Relaxed structures: In2Ga6AsSb7

In In2Ga6AsSb7, one In atom in 6 (site 2 of 2) was replaced by Mg or Sn. All runs used one cell of 48 atoms, in which the atoms and the lattice relaxed.

In2Ga6AsSb7 (P1), relaxed in r2SCAN (our DFT code):
48
Lattice="6.556 -3.7833 -0.0007 -6.5563 -3.7839 -0.0007 -0.0001 2.5172 -28.6605" pbc="T T T"
Sb -4.371 -2.527 -27.911
Sb 0 -2.527 -27.911
Sb 4.371 -2.527 -27.911
Ga -4.371 -2.527 -25.259
Ga 0 -2.527 -25.259
Ga 4.371 -2.527 -25.258
Sb -2.185 -3.788 -24.383
Sb 2.185 -3.788 -24.383
Sb 0 -0.004 -24.383
Ga -2.185 -3.788 -21.73
Ga 2.185 -3.788 -21.73
Ga 0 -0.004 -21.73
Sb 0 -5.048 -20.852
Sb -2.185 -1.265 -20.851
Sb 2.185 -1.265 -20.851
In 0 -5.048 -18.03
In -2.186 -1.265 -18.029
In 2.185 -1.265 -18.029
Sb -4.371 -2.525 -16.904
Sb 0 -2.525 -16.904
Sb 4.371 -2.525 -16.904
In -4.371 -2.526 -14.093
In -0.001 -2.525 -14.093
In 4.37 -2.525 -14.093
Sb -2.186 -3.786 -12.979
Sb 2.185 -3.786 -12.979
Sb 0 -0.002 -12.978
Ga -2.186 -3.786 -10.313
Ga 2.185 -3.786 -10.313
Ga 0 -0.002 -10.312
As 0 -5.047 -9.641
As -2.186 -1.263 -9.64
As 2.185 -1.263 -9.64
Ga -0.001 -5.046 -7.179
Ga -2.186 -1.263 -7.178
Ga 2.185 -1.263 -7.178
Sb -4.371 -2.524 -6.304
Sb 0 -2.524 -6.304
Sb 4.37 -2.523 -6.304
Ga -4.371 -2.524 -3.653
Ga 0 -2.523 -3.652
Ga 4.371 -2.523 -3.652
Sb -2.186 -3.784 -2.778
Sb 2.185 -3.784 -2.778
Sb 0 0 -2.777
Ga -2.185 -3.784 -0.125
Ga 2.185 -3.783 -0.125
Ga 0 0 -0.125

In2Ga6AsSb7 (P1), relaxed in PBEsol (our DFT code):
48
Lattice="6.5296 -3.7676 -0.001 -6.5299 -3.7681 -0.0011 0 2.5037 -28.5472" pbc="T T T"
Sb -4.353 -2.519 -27.801
Sb 0 -2.519 -27.801
Sb 4.353 -2.519 -27.801
Ga -4.353 -2.519 -25.157
Ga 0 -2.519 -25.157
Ga 4.353 -2.519 -25.157
Sb -2.177 -3.775 -24.285
Sb 2.177 -3.774 -24.285
Sb 0 -0.007 -24.284
Ga -2.177 -3.774 -21.642
Ga 2.177 -3.774 -21.642
Ga 0 -0.006 -21.641
Sb 0 -5.029 -20.771
Sb -2.176 -1.261 -20.77
Sb 2.177 -1.261 -20.77
In 0 -5.029 -17.966
In -2.177 -1.262 -17.965
In 2.177 -1.261 -17.965
Sb -4.353 -2.516 -16.838
Sb 0 -2.516 -16.838
Sb 4.353 -2.516 -16.838
In -4.354 -2.517 -14.043
In -0.001 -2.516 -14.043
In 4.353 -2.516 -14.043
Sb -2.177 -3.771 -12.927
Sb 2.176 -3.771 -12.927
Sb 0 -0.004 -12.926
Ga -2.177 -3.771 -10.268
Ga 2.176 -3.771 -10.268
Ga 0 -0.003 -10.267
As 0 -5.027 -9.609
As -2.177 -1.259 -9.608
As 2.176 -1.259 -9.608
Ga 0 -5.026 -7.149
Ga -2.177 -1.259 -7.148
Ga 2.176 -1.259 -7.148
Sb -4.353 -2.514 -6.28
Sb 0 -2.514 -6.28
Sb 4.353 -2.514 -6.28
Ga -4.353 -2.513 -3.637
Ga 0 -2.513 -3.637
Ga 4.353 -2.513 -3.637
Sb -2.177 -3.769 -2.767
Sb 2.176 -3.768 -2.767
Sb 0 -0.001 -2.766
Ga -2.177 -3.768 -0.123
Ga 2.176 -3.768 -0.123
Ga 0 0 -0.122

In2Ga6AsSb7 (started in P1), relaxed in LDA (CP2K):
{"group": "Cm", "cell": {"a": 7.47, "b": 4.318, "c": 28.4, "beta": 94.99}, "sites": [["As", "2a", 0.2789, 0.5, 0.3366], ["Ga", "2a", 0.0014, 0, 0.0042], ["Ga", "2a", 0.1202, 0, 0.36], ["Ga", "2a", 0.127, 0.5, 0.8811], ["Ga", "2a", 0.2503, 0.5, 0.2503], ["Ga", "2a", 0.2526, 0, 0.758], ["Ga", "2a", 0.3758, 0, 0.1273], ["In", "2a", 0.3765, 0.5, 0.6292], ["In", "2a", 0.4977, 0, 0.492], ["Sb", "2a", 0.0296, 0.5, 0.59], ["Sb", "2a", 0.0322, 0, 0.0968], ["Sb", "2a", 0.151, 0, 0.4531], ["Sb", "2a", 0.1578, 0.5, 0.9737], ["Sb", "2a", 0.2834, 0, 0.8506], ["Sb", "2a", 0.4067, 0, 0.2198], ["Sb", "2a", 0.4089, 0.5, 0.7275]]}

Mg substituting for In (site 2 of 2) in In2Ga6AsSb7 (P1), 1 in 6, relaxed in r2SCAN (our DFT code):
48
Lattice="6.5315 -3.7662 -0.0005 -6.5321 -3.7672 -0.0005 0.0002 2.5074 -28.7748" pbc="T T T"
Sb -4.355 -2.515 -28.022
Sb 0 -2.514 -28.022
Sb 4.354 -2.514 -28.03
Ga -4.355 -2.517 -25.368
Ga 0 -2.517 -25.368
Ga 4.354 -2.516 -25.379
Sb -2.177 -3.775 -24.489
Sb 2.181 -3.768 -24.488
Sb -0.003 -0.002 -24.488
Ga -2.177 -3.779 -21.833
Ga 2.184 -3.767 -21.833
Ga -0.006 -0.001 -21.832
Sb 0.011 -5.019 -20.946
Sb -2.177 -1.272 -20.946
Sb 2.166 -1.252 -20.946
In 0.024 -5.012 -18.121
In -2.177 -1.287 -18.12
In 2.153 -1.245 -18.12
Sb 4.355 -2.513 -17.053
Sb -4.354 -2.513 -16.899
Sb 0 -2.513 -16.899
Mg 4.354 -2.512 -14.299
In -4.355 -2.514 -14.008
In 0 -2.513 -14.007
Sb -2.178 -3.883 -13.008
Sb 2.278 -3.708 -13.009
Sb -0.102 0.059 -13.008
Ga -2.178 -3.758 -10.362
Ga 2.169 -3.771 -10.363
Ga 0.008 -0.005 -10.363
As -0.001 -5.021 -9.669
As -2.177 -1.254 -9.669
As 2.177 -1.254 -9.669
Ga 0.001 -5.023 -7.217
Ga -2.178 -1.26 -7.217
Ga 2.175 -1.256 -7.217
Sb -4.354 -2.509 -6.318
Sb 0 -2.509 -6.318
Sb 4.354 -2.509 -6.323
Ga -4.355 -2.514 -3.676
Ga -0.001 -2.513 -3.676
Ga 4.354 -2.514 -3.68
Sb -2.178 -3.767 -2.785
Sb 2.177 -3.765 -2.785
Sb 0 0.002 -2.785
Ga -2.178 -3.771 -0.136
Ga 2.176 -3.768 -0.136
Ga 0.001 -0.001 -0.135

Mg substituting for In (site 2 of 2) in In2Ga6AsSb7 (P1), 1 in 6, relaxed in PBEsol (our DFT code):
48
Lattice="6.4999 -3.745 -0.0007 -6.5009 -3.7467 -0.0006 0.0006 2.4924 -28.7019" pbc="T T T"
Sb 4.334 -2.502 -27.959
Sb -4.334 -2.502 -27.945
Sb 0.001 -2.501 -27.945
Ga -4.334 -2.505 -25.3
Ga 0 -2.505 -25.3
Ga 4.333 -2.505 -25.318
Sb -2.167 -3.758 -24.423
Sb 2.172 -3.747 -24.422
Sb -0.006 -0.002 -24.421
Ga -2.167 -3.763 -21.777
Ga 2.176 -3.746 -21.776
Ga -0.01 -0.001 -21.776
Sb 0.015 -4.99 -20.89
Sb -2.167 -1.271 -20.889
Sb 2.151 -1.244 -20.889
In 0.044 -4.973 -18.081
In -2.167 -1.306 -18.08
In 2.121 -1.227 -18.08
Sb 4.333 -2.499 -17.068
Sb -4.334 -2.499 -16.831
Sb 0 -2.499 -16.83
Mg 4.333 -2.498 -14.337
In -4.335 -2.501 -13.95
In 0 -2.501 -13.95
Sb -2.167 -3.892 -12.971
Sb 2.295 -3.672 -12.974
Sb -0.128 0.074 -12.973
Ga -2.167 -3.74 -10.334
Ga 2.161 -3.749 -10.336
Ga 0.006 -0.003 -10.335
As 0.001 -4.992 -9.648
As -2.166 -1.248 -9.648
As 2.166 -1.246 -9.647
Ga 0.003 -4.994 -7.2
Ga -2.167 -1.255 -7.201
Ga 2.163 -1.248 -7.2
Sb -4.333 -2.494 -6.299
Sb 0 -2.493 -6.299
Sb 4.334 -2.493 -6.309
Ga -4.334 -2.501 -3.666
Ga -0.001 -2.501 -3.666
Ga 4.333 -2.501 -3.675
Sb -2.167 -3.747 -2.775
Sb 2.167 -3.743 -2.775
Sb 0 0.003 -2.775
Ga -2.168 -3.753 -0.135
Ga 2.164 -3.748 -0.136
Ga 0.001 -0.002 -0.135

Mg substituting for In (site 2 of 2) in In2Ga6AsSb7 (P1), 1 in 6, relaxed in HSE06 (our DFT code):
48
Lattice="6.5263 -3.7663 0.0008 -6.527 -3.7675 0.0001 -0.0012 2.5145 -28.789" pbc="T T T"
Sb -4.353 -2.508 -28.022
Sb -0.001 -2.508 -28.022
Sb 4.35 -2.508 -28.029
Ga -4.353 -2.509 -25.365
Ga -0.002 -2.509 -25.365
Ga 4.349 -2.508 -25.376
Sb -2.177 -3.768 -24.487
Sb 2.177 -3.761 -24.487
Sb -0.005 0.005 -24.488
Ga -2.178 -3.772 -21.831
Ga 2.18 -3.76 -21.831
Ga -0.008 0.006 -21.831
Sb 0.009 -5.013 -20.946
Sb -2.177 -1.265 -20.946
Sb 2.163 -1.246 -20.946
In 0.011 -5.016 -18.129
In -2.177 -1.271 -18.129
In 2.161 -1.249 -18.129
Sb 4.349 -2.51 -17.059
Sb -4.352 -2.511 -16.939
Sb -0.002 -2.51 -16.939
Mg 4.351 -2.508 -14.328
In -4.352 -2.508 -14.102
In -0.001 -2.508 -14.102
Sb -2.176 -3.863 -13.053
Sb 2.261 -3.713 -13.052
Sb -0.086 0.053 -13.052
Ga -2.176 -3.753 -10.419
Ga 2.163 -3.772 -10.418
Ga 0.012 -0.006 -10.419
As -0.003 -5.023 -9.656
As -2.176 -1.252 -9.657
As 2.178 -1.256 -9.656
Ga 0.001 -5.021 -7.189
Ga -2.176 -1.256 -7.19
Ga 2.174 -1.253 -7.189
Sb -4.351 -2.509 -6.307
Sb 0 -2.509 -6.307
Sb 4.351 -2.509 -6.31
Ga -4.351 -2.513 -3.652
Ga -0.001 -2.512 -3.651
Ga 4.351 -2.512 -3.654
Sb -2.176 -3.768 -2.772
Sb 2.175 -3.766 -2.772
Sb 0 0.001 -2.772
Ga -2.176 -3.77 -0.116
Ga 2.174 -3.767 -0.116
Ga 0.001 0 -0.117

Sn substituting for In (site 2 of 2) in In2Ga6AsSb7 (P1), 1 in 6, relaxed in r2SCAN (our DFT code):
48
Lattice="6.5667 -3.7953 -0.0026 -6.5668 -3.7954 -0.0024 0.0005 2.5111 -28.6953" pbc="T T T"
Sb 4.378 -2.55 -27.95
Sb -4.376 -2.551 -27.947
Sb -0.001 -2.551 -27.947
Ga -4.377 -2.549 -25.291
Ga 0.001 -2.549 -25.291
Ga 4.379 -2.548 -25.294
Sb -2.188 -3.815 -24.43
Sb 2.19 -3.815 -24.43
Sb 0.001 -0.02 -24.428
Ga -2.188 -3.813 -21.777
Ga 2.19 -3.813 -21.778
Ga 0.002 -0.018 -21.775
Sb 0 -5.081 -20.91
Sb -2.187 -1.282 -20.91
Sb 2.192 -1.286 -20.907
In 0.013 -5.068 -18.091
In -2.187 -1.294 -18.093
In 2.179 -1.273 -18.089
Sb -4.376 -2.546 -16.959
Sb 0.001 -2.546 -16.959
Sb 4.379 -2.549 -16.98
In -4.378 -2.536 -14.157
In 0 -2.536 -14.157
Sn 4.378 -2.535 -14.116
Sb -2.189 -3.784 -12.971
Sb 2.174 -3.812 -12.972
Sb 0.015 -0.017 -12.97
Ga -2.19 -3.813 -10.274
Ga 2.204 -3.785 -10.275
Ga -0.016 0.011 -10.272
As -0.005 -5.067 -9.641
As -2.19 -1.26 -9.639
As 2.192 -1.271 -9.639
Ga -0.003 -5.063 -7.162
Ga -2.19 -1.263 -7.161
Ga 2.19 -1.268 -7.16
Sb -4.378 -2.533 -6.301
Sb -0.001 -2.533 -6.301
Sb 4.377 -2.532 -6.295
Ga -4.379 -2.531 -3.64
Ga -0.001 -2.531 -3.64
Ga 4.377 -2.53 -3.637
Sb -2.19 -3.796 -2.774
Sb 2.187 -3.798 -2.774
Sb 0 -0.003 -2.772
Ga -2.189 -3.794 -0.116
Ga 2.187 -3.796 -0.115
Ga 0.001 0 -0.113

Sn substituting for In (site 2 of 2) in In2Ga6AsSb7 (P1), 1 in 6, relaxed in PBEsol (our DFT code):
48
Lattice="6.5395 -3.7804 -0.0034 -6.5396 -3.7805 -0.0033 0.0002 2.4952 -28.5633" pbc="T T T"
Sb -4.358 -2.547 -27.819
Sb -0.001 -2.547 -27.819
Sb 4.36 -2.546 -27.821
Ga -4.359 -2.544 -25.173
Ga 0 -2.544 -25.173
Ga 4.36 -2.544 -25.174
Sb -2.179 -3.805 -24.318
Sb 2.18 -3.806 -24.318
Sb 0.001 -0.026 -24.314
Ga -2.179 -3.802 -21.675
Ga 2.179 -3.804 -21.675
Ga 0.002 -0.023 -21.672
Sb -0.002 -5.068 -20.813
Sb -2.179 -1.28 -20.814
Sb 2.183 -1.287 -20.81
In 0.009 -5.053 -18.01
In -2.179 -1.291 -18.012
In 2.172 -1.273 -18.007
Sb -4.358 -2.539 -16.887
Sb 0 -2.539 -16.887
Sb 4.36 -2.544 -16.898
In -4.36 -2.529 -14.101
In 0 -2.529 -14.101
Sn 4.36 -2.527 -14.05
Sb -2.18 -3.766 -12.913
Sb 2.16 -3.803 -12.914
Sb 0.02 -0.023 -12.911
Ga -2.18 -3.799 -10.227
Ga 2.194 -3.771 -10.228
Ga -0.015 0.01 -10.225
As -0.002 -5.048 -9.605
As -2.18 -1.257 -9.603
As 2.181 -1.267 -9.602
Ga -0.002 -5.045 -7.131
Ga -2.18 -1.26 -7.129
Ga 2.181 -1.264 -7.128
Sb -4.359 -2.525 -6.273
Sb -0.001 -2.525 -6.273
Sb 4.359 -2.524 -6.269
Ga -4.36 -2.522 -3.622
Ga 0 -2.522 -3.622
Ga 4.359 -2.52 -3.62
Sb -2.18 -3.782 -2.762
Sb 2.179 -3.784 -2.762
Sb 0 -0.004 -2.759
Ga -2.18 -3.779 -0.113
Ga 2.178 -3.781 -0.113
Ga 0.001 0 -0.109

Sn substituting for In (site 2 of 2) in In2Ga6AsSb7 (P1), 1 in 6, relaxed in HSE06 (our DFT code):
48
Lattice="6.5829 -3.799 0.0006 -6.5831 -3.7994 0.001 0.001 2.5389 -28.6713" pbc="T T T"
Sb -4.388 -2.526 -27.919
Sb 0.001 -2.526 -27.919
Sb 4.389 -2.526 -27.918
Ga -4.387 -2.527 -25.259
Ga 0.002 -2.527 -25.259
Ga 4.39 -2.527 -25.258
Sb -2.193 -3.793 -24.397
Sb 2.195 -3.793 -24.398
Sb 0.003 0.006 -24.398
Ga -2.192 -3.792 -21.736
Ga 2.194 -3.796 -21.737
Ga 0.005 0.003 -21.737
Sb -0.001 -5.062 -20.868
Sb -2.192 -1.257 -20.868
Sb 2.201 -1.263 -20.869
In 0.014 -5.054 -18.054
In -2.191 -1.276 -18.053
In 2.186 -1.255 -18.054
Sb -4.387 -2.528 -16.948
Sb 0.004 -2.528 -16.948
Sb 4.392 -2.527 -16.949
In -4.388 -2.53 -14.147
In 0 -2.53 -14.147
Sn 4.389 -2.531 -14.098
Sb -2.194 -3.785 -12.979
Sb 2.184 -3.801 -12.977
Sb 0.011 -0.002 -12.978
Ga -2.196 -3.817 -10.253
Ga 2.209 -3.791 -10.253
Ga -0.017 0.008 -10.254
As 0.003 -5.061 -9.653
As -2.196 -1.272 -9.652
As 2.188 -1.262 -9.654
Ga -0.001 -5.064 -7.169
Ga -2.196 -1.267 -7.169
Ga 2.192 -1.265 -7.17
Sb -4.391 -2.532 -6.3
Sb -0.001 -2.532 -6.3
Sb 4.387 -2.531 -6.304
Ga -4.39 -2.532 -3.638
Ga -0.001 -2.532 -3.638
Ga 4.387 -2.532 -3.64
Sb -2.196 -3.798 -2.773
Sb 2.193 -3.798 -2.773
Sb -0.002 0.001 -2.774
Ga -2.195 -3.799 -0.11
Ga 2.194 -3.799 -0.11
Ga -0.001 0 -0.111

Sn substituting for In (site 2 of 2) in In2Ga6AsSb7 (P1), 1 in 6, relaxed in LDA (CP2K):
48
Lattice="6.4843 -3.7487 -0.0032 -6.4842 -3.7486 -0.0034 -0.0004 2.4739 -28.3131" pbc="T T T"
Sb -4.321 -2.527 -27.574
Sb -0.002 -2.527 -27.574
Sb 4.323 -2.526 -27.576
Ga -4.324 -2.524 -24.951
Ga -0.001 -2.525 -24.951
Ga 4.322 -2.524 -24.952
Sb -2.162 -3.775 -24.103
Sb 2.16 -3.776 -24.102
Sb -0.001 -0.027 -24.099
Ga -2.163 -3.771 -21.482
Ga 2.158 -3.773 -21.482
Ga 0 -0.025 -21.479
Sb -0.005 -5.027 -20.628
Sb -2.163 -1.27 -20.629
Sb 2.163 -1.278 -20.625
In -2.163 -1.277 -17.85
In 0.004 -5.012 -17.848
In 2.154 -1.263 -17.845
Sb -4.324 -2.518 -16.743
Sb -0.002 -2.518 -16.743
Sb 4.321 -2.523 -16.739
In -4.323 -2.507 -13.979
In 0 -2.507 -13.979
Sn 4.323 -2.505 -13.92
Sb 2.149 -3.766 -12.81
Sb -2.161 -3.742 -12.808
Sb 0.013 -0.018 -12.806
Ga -2.161 -3.767 -10.147
Ga 2.178 -3.737 -10.147
Ga -0.015 0.011 -10.144
As -0.001 -5.004 -9.525
As 2.164 -1.255 -9.521
As -2.161 -1.246 -9.523
Ga 0 -5.001 -7.067
Ga 2.164 -1.252 -7.063
Ga -2.16 -1.248 -7.065
Sb -4.321 -2.502 -6.218
Sb 0 -2.502 -6.218
Sb 4.324 -2.502 -6.215
Ga -4.322 -2.5 -3.59
Ga 0.001 -2.501 -3.59
Ga 4.324 -2.499 -3.589
Sb -2.16 -3.75 -2.737
Sb 2.162 -3.752 -2.737
Sb 0.001 -0.004 -2.734
Ga -2.161 -3.748 -0.111
Ga 2.161 -3.75 -0.111
Ga 0.001 -0.001 -0.108
